Crystal record: AgBiF4 (Cmmm)

AgBiF4 was modelled from AgSbF4 (Cmmm; itself made from MgF2 by substitution) by replacing Sb by Bi.

PBEsol: plane-wave DFT (VASP), gave the structure
G0W0@PBE: many-body GW (ABINIT), at the PBEsol geometry
PET-MAD-S 1.6: machine-learned potential, relaxed for itself

Computing times, on virtual CPUs of a shared server
Method | k-points | One run
PBEsol (VASP) | 5×5×7 | not given
r2SCAN (VASP) | 5×5×7 | not given
HSE06@PBE (GPAW) | 3×3×4 | 3.3 min on 2 CPUs
G0W0@PBE (ABINIT) | 2×2×3 | not given
PET-MAD-S 1.6 | n/a | under 1 s on 1 CPU
One run is the wall time to compute the 6-atom cell from scratch, at fixed geometry with those k-points, plus any analysis of its bands, orbitals and charges, which differs between methods.

A machine-learned potential finds that this structure, once disturbed, distorts and gains at least 40 meV per atom. The G0W0@PBE gap is rough, as its k-mesh is coarse. Spin-orbit coupling is left out of the properties listed below, though the crystal holds Bi.

The crystal is orthorhombic (Cmmm). Its primitive cell in JSON:
{"lattice_angstrom": [[3.7232, -3.8826, 0.0], [3.7232, 3.8826, 0.0], [0.0, 0.0, 3.7189]], "species": ["F", "F", "F", "F", "Ag", "Bi"], "fractional": [[0.3211, 0.6789, 0.0], [0.7979, 0.7979, 0.5], [0.6789, 0.3211, 0.0], [0.2021, 0.2021, 0.5], [0.0, 0.0, 0.0], [0.5, 0.5, 0.5]]}

At 0 K, PET-MAD-S 1.6 finds it unstable, with imaginary vibration at the zone centre (down to 63i cm⁻¹).

Property | PBEsol | G0W0@PBE | PET-MAD-S 1.6
Band gap (eV) | 1.43 | 4.05 | n/a
Formation energy (eV/atom) | −1.827 | n/a | −2.022
Volume per atom (Å³) | 17.92 | n/a | 18.14
Harmonic-mean electron mass (m_e) | 0.784 | n/a | n/a

In PBEsol the gap is nearly direct; the valence edge is mainly Ag d and F p; the conduction edge is mainly Bi p.